Relaxed structures: GdSF

In GdSF, every S atom was replaced by O, Se or Te. Each began in the structure of GdSF, and the atoms and the lattice relaxed within its symmetry.

GdSF (P4/nmm), spin-polarized, relaxed in vdW-DF2 (VASP):
{"group": "P4/nmm", "origin": 2, "cell": {"a": 3.928, "c": 7.031}, "sites": [["F", "2a", 0.25, 0.75, 0], ["Gd", "2c", 0.25, 0.25, 0.7708], ["S", "2c", 0.25, 0.25, 0.3534]]}

GdOF (P4/nmm), spin-polarized, relaxed in PBEsol (our DFT code):
{"group": "P4/nmm", "origin": 2, "cell": {"a": 3.433, "c": 6.116}, "sites": [["F", "2a", 0.25, 0.75, 0], ["Gd", "2c", 0.25, 0.25, 0.731], ["O", "2c", 0.25, 0.25, 0.3611]]}

GdOF (P4/nmm), spin-polarized, relaxed in r2SCAN (our DFT code):
{"group": "P4/nmm", "origin": 2, "cell": {"a": 3.456, "c": 6.154}, "sites": [["F", "2a", 0.25, 0.75, 0], ["Gd", "2c", 0.25, 0.25, 0.7315], ["O", "2c", 0.25, 0.25, 0.3611]]}

GdOF (P4/nmm), spin-polarized, relaxed in HSE06 (our DFT code):
{"group": "P4/nmm", "origin": 2, "cell": {"a": 3.461, "c": 6.154}, "sites": [["F", "2a", 0.25, 0.75, 0], ["Gd", "2c", 0.25, 0.25, 0.7311], ["O", "2c", 0.25, 0.25, 0.3619]]}

GdSeF (P4/nmm), spin-polarized, relaxed in r2SCAN (our DFT code):
{"group": "P4/nmm", "origin": 2, "cell": {"a": 3.933, "c": 7.102}, "sites": [["F", "2a", 0.25, 0.75, 0], ["Gd", "2c", 0.25, 0.25, 0.7833], ["Se", "2c", 0.25, 0.25, 0.3542]]}

GdSeF (P4/nmm), spin-polarized, relaxed in HSE06 (our DFT code):
{"group": "P4/nmm", "origin": 2, "cell": {"a": 3.931, "c": 7.124}, "sites": [["F", "2a", 0.25, 0.75, 0], ["Gd", "2c", 0.25, 0.25, 0.7824], ["Se", "2c", 0.25, 0.25, 0.3562]]}

GdTeF (P4/nmm), spin-polarized, relaxed in r2SCAN (our DFT code):
{"group": "P4/nmm", "origin": 2, "cell": {"a": 4.105, "c": 7.583}, "sites": [["F", "2a", 0.25, 0.75, 0], ["Gd", "2c", 0.25, 0.25, 0.805], ["Te", "2c", 0.25, 0.25, 0.354]]}

GdTeF (P4/nmm), spin-polarized, relaxed in HSE06 (our DFT code):
{"group": "P4/nmm", "origin": 2, "cell": {"a": 4.101, "c": 7.564}, "sites": [["F", "2a", 0.25, 0.75, 0], ["Gd", "2c", 0.25, 0.25, 0.8021], ["Te", "2c", 0.25, 0.25, 0.3578]]}

GdSeF (P4/nmm), held on the lattice of GdSF, spin-polarized, relaxed in PBEsol (our DFT code):
{"group": "P4/nmm", "origin": 2, "cell": {"a": 3.791, "c": 6.809}, "sites": [["F", "2a", 0.25, 0.75, 0], ["Gd", "2c", 0.25, 0.25, 0.7827], ["Se", "2c", 0.25, 0.25, 0.3597]]}

GdSeF (P4/nmm), held on the lattice of GdSF, spin-polarized, relaxed in r2SCAN (our DFT code):
{"group": "P4/nmm", "origin": 2, "cell": {"a": 3.835, "c": 6.86}, "sites": [["F", "2a", 0.25, 0.75, 0], ["Gd", "2c", 0.25, 0.25, 0.7824], ["Se", "2c", 0.25, 0.25, 0.3564]]}

GdSeF (P4/nmm), held on the lattice of GdSF, spin-polarized, relaxed in HSE06 (our DFT code):
{"group": "P4/nmm", "origin": 2, "cell": {"a": 3.835, "c": 6.873}, "sites": [["F", "2a", 0.25, 0.75, 0], ["Gd", "2c", 0.25, 0.25, 0.782], ["Se", "2c", 0.25, 0.25, 0.358]]}
